Hexagonal SbVAs2I2 from first principles

SbVAs2I2 was modelled from SbVAs2Br2 (P-6m2; itself made from WSe2 by substitution) by replacing Br by I.

Method
Structure relaxed by PBE+D3(BJ) in the program VASP. Also run on that structure: LAK (VASP).

Computing times, on virtual CPUs of a shared server
Method | k-points | One run
PBE+D3(BJ) (VASP) | 12×12×3 | 3.6 min on 2 CPUs
LAK (VASP) | 12×12×3 | 24 min on 2 CPUs
One run is the wall time to compute the 6-atom cell from scratch, at fixed geometry with those k-points, plus any analysis of its bands, orbitals and charges, which differs between methods.

A machine-learned potential finds that this structure, once disturbed, distorts and gains at least 54 meV per atom. The density of states is a broadened average over interpolated bands, and can be 20% or more from the value at the Fermi level itself. The formation energy's elemental references include the I2 molecule. Bulk SbVAs2I2 was computed with parallel spins. At its relaxed geometry under PBE+D3(BJ), the lower of two antiparallel starts ends within 15 meV per magnetic atom, so the true order is left open.

Structure
data_SbVAs2I2
_symmetry_space_group_name_H-M 'P-6m2'
_symmetry_Int_Tables_number 187
_cell_length_a 3.78
_cell_length_b 3.78
_cell_length_c 12.991
_cell_angle_alpha 90
_cell_angle_beta 90
_cell_angle_gamma 120
loop_
_atom_site_label
_atom_site_fract_x
_atom_site_fract_y
_atom_site_fract_z
V1 0.6667 0.3333 0.5
As1 0.3333 0.6667 0.4041
I1 0.6667 0.3333 0.1764
Sb1 0.3333 0.6667 0

Properties
Property | Method and value
Formation energy (eV/atom) | PBE+D3(BJ) gives −0.094
Spin moment per atom (μB) | PBE+D3(BJ) gives 0.16, LAK gives 0.18
Volume per atom (Å³) | PBE+D3(BJ) gives 26.79
Density of states at E_F (states/eV per atom) | PBE+D3(BJ) gives 0.61, LAK gives 0.51

It has no band gap in PBE+D3(BJ), and the states at the Fermi level are mainly V d and I p.